Relaxed structures: Rh3Si2

Films of Rh3Si2 with (0001) faces were cut to different thicknesses. Each has the bulk's composition, and bare surfaces. The in-plane lattice was held at the bulk's, and all atoms relaxed.

Rh3Si2 (P-3m1), relaxed in PBEsol (GPAW):
{"group": "P-3m1", "cell": {"a": 3.967, "c": 5.071}, "sites": [["Rh", "1a", 0, 0, 0], ["Rh", "2d", "1/3", "2/3", 0.6732], ["Si", "2d", "1/3", "2/3", 0.1997]]}

The (0001) surface of Rh3Si2 (P-3m1), 5.0 Å film, relaxed in PBEsol (GPAW):
5
Lattice="3.9669 0 0 -1.9834 3.4354 0 0 0 16.2918" pbc="T T F"
Rh 1.983 1.145 6.602
Si 0 2.29 7.188
Rh 0 0 8.146
Si 1.983 1.145 9.104
Rh 0 2.29 9.69

The (0001) surface of Rh3Si2 (P-3m1), 10.1 Å film, relaxed in PBEsol (GPAW):
10
Lattice="3.9669 0 0 -1.9834 3.4354 0 0 0 21.3307" pbc="T T F"
Rh 1.983 1.145 6.608
Si 0 2.29 7.133
Rh 0 0 8.143
Si 1.983 1.145 9.116
Rh 0 2.29 9.796
Rh 1.983 1.145 11.534
Si 0 2.29 12.215
Rh 0 0 13.188
Si 1.983 1.145 14.197
Rh 0 2.29 14.723

The (0001) surface of Rh3Si2 (P-3m1), 15.1 Å film, relaxed in PBEsol (GPAW):
15
Lattice="3.9669 0 0 -1.9834 3.4354 0 0 0 26.3697" pbc="T T F"
Rh 1.983 1.145 6.595
Si 0 2.29 7.117
Rh 0 0 8.134
Si 1.983 1.145 9.105
Rh 0 2.29 9.788
Rh 1.983 1.145 11.532
Si 0 2.29 12.18
Rh 0 0 13.185
Si 1.983 1.145 14.19
Rh 0 2.29 14.837
Rh 1.983 1.145 16.582
Si 0 2.29 17.265
Rh 0 0 18.236
Si 1.983 1.145 19.253
Rh 0 2.29 19.775

The (0001) surface of Rh3Si2 (P-3m1), 20.2 Å film, relaxed in PBEsol (GPAW):
20
Lattice="3.9669 0 0 -1.9834 3.4354 0 0 0 31.4086" pbc="T T F"
Rh 1.983 1.145 6.577
Si 0 2.29 7.099
Rh 0 0 8.116
Si 1.983 1.145 9.089
Rh 0 2.29 9.77
Rh 1.983 1.145 11.516
Si 0 2.29 12.162
Rh 0 0 13.172
Si 1.983 1.145 14.178
Rh 0 2.29 14.828
Rh 1.983 1.145 16.581
Si 0 2.29 17.231
Rh 0 0 18.237
Si 1.983 1.145 19.247
Rh 0 2.29 19.893
Rh 1.983 1.145 21.639
Si 0 2.29 22.32
Rh 0 0 23.293
Si 1.983 1.145 24.309
Rh 0 2.29 24.831
